Relaxed structures: Al2PAs

The amount of S in Al2PAs was varied, by putting it in place of one P atom (site 1 of 3) in cells of 48 and 24 atoms. In each cell the atoms and the lattice relaxed.

S substituting for P (site 1 of 3) in Al2PAs (Pm), 8.33% S, relaxed in r2SCAN (VASP):
48
Lattice="-7.8639 -0.0116 -6.8232 7.8639 -0.0116 -6.8232 0 -9.6552 -6.8416" pbc="T T T"
As -3.934 -8.864 -15.955
As 0.002 -8.864 -15.955
As 3.945 -8.86 -15.941
Al -0.003 -6.417 -15.941
P -1.966 -5.651 -14.804
P 1.965 -5.647 -14.795
As -0.002 -2.459 -13.648
As -5.885 -8.83 -12.516
As -1.966 -8.828 -12.518
As 1.953 -8.83 -12.516
As 5.898 -8.828 -12.526
Al -5.888 -6.382 -12.508
Al -1.966 -6.378 -12.523
Al 1.956 -6.382 -12.508
Al 5.898 -6.397 -12.44
P -3.92 -5.609 -11.369
P -0.012 -5.609 -11.369
P 3.925 -5.616 -11.383
Al -3.943 -3.241 -11.333
Al 0.012 -3.241 -11.333
Al 3.936 -3.247 -11.325
P -5.905 -2.453 -10.242
P -1.966 -2.471 -10.248
P 1.974 -2.453 -10.242
P 5.898 -2.459 -10.239
Al -1.966 -0.083 -10.23
Al 1.971 -0.076 -10.236
As -0.014 -8.849 -9.117
Al -3.995 -6.422 -9.148
Al 0.063 -6.422 -9.148
Al 3.935 -6.406 -9.117
S -1.966 -5.636 -7.979
P 1.967 -5.636 -7.972
Al -5.908 -3.267 -8.019
Al 1.976 -3.267 -8.019
Al 5.898 -3.27 -8.011
Al -1.966 -3.212 -8.013
As -3.938 -2.468 -6.827
As 0.006 -2.468 -6.827
As 3.934 -2.448 -6.825
Al -7.852 -0.011 -6.814
Al -3.923 -0.016 -6.831
Al -0.009 -0.016 -6.831
Al 3.92 -0.011 -6.814
P 0.007 -5.604 -4.559
Al -0.004 -3.236 -4.502
Al -1.966 -0.077 -3.422
Al 1.961 -0.065 -3.412

S substituting for P (site 1 of 3) in Al2PAs (Pm), 8.33% S, relaxed in PBE (VASP):
48
Lattice="-7.9261 -0.0115 -6.8772 7.9261 -0.0115 -6.8772 0 -9.7316 -6.8956" pbc="T T T"
As -3.966 -8.933 -16.083
As 0.003 -8.933 -16.083
As 3.976 -8.931 -16.068
Al -0.003 -6.464 -16.067
P -1.982 -5.695 -14.922
P 1.979 -5.692 -14.912
Al -7.914 -9.742 -13.763
Al 3.951 -9.742 -13.763
As -0.002 -2.481 -13.756
As -5.931 -8.896 -12.613
As -1.982 -8.893 -12.616
As 1.968 -8.896 -12.613
As 5.945 -8.897 -12.623
Al -5.936 -6.425 -12.606
Al -1.982 -6.421 -12.622
Al 1.973 -6.425 -12.606
Al 5.945 -6.442 -12.534
P -3.952 -5.65 -11.461
P -0.011 -5.65 -11.461
P 3.955 -5.657 -11.47
Al -3.975 -3.268 -11.418
Al 0.012 -3.268 -11.418
Al 3.968 -3.274 -11.41
P -5.952 -2.475 -10.324
P -1.982 -2.493 -10.331
P 1.989 -2.475 -10.324
P 5.945 -2.481 -10.32
Al -1.982 -0.09 -10.31
Al 1.986 -0.083 -10.317
As -0.013 -8.92 -9.191
Al -4.03 -6.469 -9.223
Al 0.067 -6.469 -9.223
Al 3.966 -6.452 -9.189
Al -5.955 -3.297 -8.087
Al 1.992 -3.297 -8.087
Al 5.945 -3.3 -8.079
Al -1.982 -3.241 -8.08
S -1.982 -5.681 -8.044
P 1.984 -5.68 -8.035
As -3.971 -2.489 -6.879
As 0.008 -2.489 -6.879
As 3.965 -2.47 -6.879
Al -3.953 -0.016 -6.885
Al -0.01 -0.016 -6.885
P 0.008 -5.646 -4.593
Al -0.005 -3.263 -4.533
Al -1.982 -0.084 -3.45
Al 1.977 -0.072 -3.44

S substituting for P (site 1 of 3) in Al2PAs (Pm), 16.7% S, spin-polarized, relaxed in r2SCAN (VASP):
24
Lattice="-3.9494 0.0095 -6.8273 -3.9494 -0.0095 6.8273 3.9494 9.5806 -0.0114" pbc="T T T"
Al -1.975 3.276 -5.686
Al 0.006 6.388 -4.506
P -1.975 7.148 -3.423
Al -1.975 9.541 -3.418
As -3.939 0.81 -2.282
Al -4.013 3.237 -2.323
S -1.975 3.985 -1.158
Al -1.975 6.384 -1.196
As -3.949 7.132 -0.007
As 0 7.132 -0.007
Al -3.939 9.577 -0.011
Al -0.011 9.577 -0.011
As -5.924 0.825 1.148
As -1.975 0.818 1.137
Al -1.975 3.254 1.218
P -3.959 4.018 2.274
P 0.009 4.018 2.274
Al -0.006 6.379 2.321
P -1.975 7.15 3.402
Al -1.975 9.517 3.397
As -3.96 0.801 4.545
Al -3.886 3.228 4.505
Al -1.975 6.348 5.625
P -1.975 3.987 5.686

S substituting for P (site 1 of 3) in Al2PAs (Pm), 16.7% S, spin-polarized, relaxed in PBE (VASP):
24
Lattice="-3.9838 0.0144 -6.8769 -3.9838 -0.0144 6.8769 3.9838 9.6643 -0.0184" pbc="T T T"
Al -1.992 3.315 -5.728
Al 0.006 6.445 -4.537
P -1.992 7.209 -3.454
Al -1.992 9.618 -3.451
As -3.975 0.82 -2.302
Al -4.05 3.273 -2.341
S -1.992 4.021 -1.174
Al -1.992 6.433 -1.215
As -3.983 7.194 -0.011
As -0.001 7.194 -0.011
Al -3.973 9.662 -0.019
Al -0.011 9.662 -0.019
As -1.992 0.825 1.146
As -5.976 0.835 1.158
Al -1.992 3.282 1.225
P -3.992 4.054 2.287
P 0.008 4.054 2.287
Al -0.006 6.43 2.34
P -1.992 7.208 3.422
Al -1.992 9.592 3.416
Al -3.918 3.259 4.536
As -3.992 0.806 4.575
P -1.992 4.019 5.725
Al -1.992 6.397 5.659
